La2YSn (P4/mmm)

The starting structure is a calculated one from the Alexandria database (agm001231518).

Our DFT code relaxed the cell in r2SCAN, with our DFT code's soft PAW datasets, plane waves to 500 eV, Gaussian smearing of 0.1 eV. A copy was also relaxed with the hybrid HSE06 (our DFT code).

Computing times, on virtual CPUs of a shared AMD EPYC server
Method | k-points | One run
r2SCAN (our DFT code) | 8×8×7 | 36 s on 1 CPU
r2SCAN+SOC (our DFT code) | 8×8×7 | 52 s on 1 CPU
SCAN+rVV10 (VASP) | 8×8×7 | not given
HSE06 (our DFT code) | 7×7×6 | 30 s on 4 CPUs
HSE12+SOC (our DFT code) | 7×7×6 | 1.9 min on 12 CPUs
One run is the wall time to compute the 4-atom cell from scratch, at fixed geometry with those k-points, plus any analysis of its bands, orbitals and charges, which differs between methods.

The plasma energy is the unscreened one, from the bands' slopes on the Fermi surface, which was sampled on a fine grid of its own, and not on the k-mesh. It is not the plasmon's energy, which is shifted by transitions between bands. Among metals that have been measured, Drude fits to optical data mostly come within 10% of such values for simple and noble metals. They are up to about 40% lower for transition metals and their compounds, and lower still for strongly correlated ones. The mean over directions is a root mean square. The product ρλ of resistivity and mean free path follows from the Fermi surface alone, which was sampled on a fine grid of its own, and not on the k-mesh. It assumes one mean free path λ for all electrons, and gives neither ρ nor λ by itself. The smaller it is, the less resistivity a thin film's or wire's surfaces add. As a guide to real films it is rough: among metals that have been measured, fits to resistivity against thickness match it for some, and are larger for most, at times tenfold. The mean over directions is a harmonic one. HSE06 tends to make a metal's bands too wide and its moments too large, so a GGA is often nearer to measurement.

data_La2YSn
_symmetry_space_group_name_H-M 'P4/mmm'
_symmetry_Int_Tables_number 123
_cell_length_a 4.857
_cell_length_b 4.857
_cell_length_c 5.206
_cell_angle_alpha 90
_cell_angle_beta 90
_cell_angle_gamma 90
loop_
_atom_site_label
_atom_site_fract_x
_atom_site_fract_y
_atom_site_fract_z
Y1 0 0 0
Sn1 0.5 0.5 0
La1 0 0.5 0.5

At 0 K, PBEsol in our DFT code finds no imaginary vibration in a supercell of 72 atoms, though the machine-learned potential PET-OMAD-S finds it unstable, with imaginary vibration in a supercell of 32 atoms (down to 28i cm⁻¹).

Property | Method and value
Formation energy (eV/atom) | r2SCAN gives −0.522, HSE06 gives −0.503
Volume per atom (Å³) | r2SCAN gives 30.70, HSE06 gives 30.93
Drude plasma energy (mean over directions), in eV | r2SCAN gives 3.48
Resistivity times mean free path, ρλ (mean over directions), in 10⁻¹⁶ Ω m² | r2SCAN gives 16.6

It has no band gap in r2SCAN, and the states at the Fermi level are mainly La d and Y d. It has none in HSE06 or HSE12+SOC either. LDA in the program GPAW has no result, as it didn't converge within the allowed steps.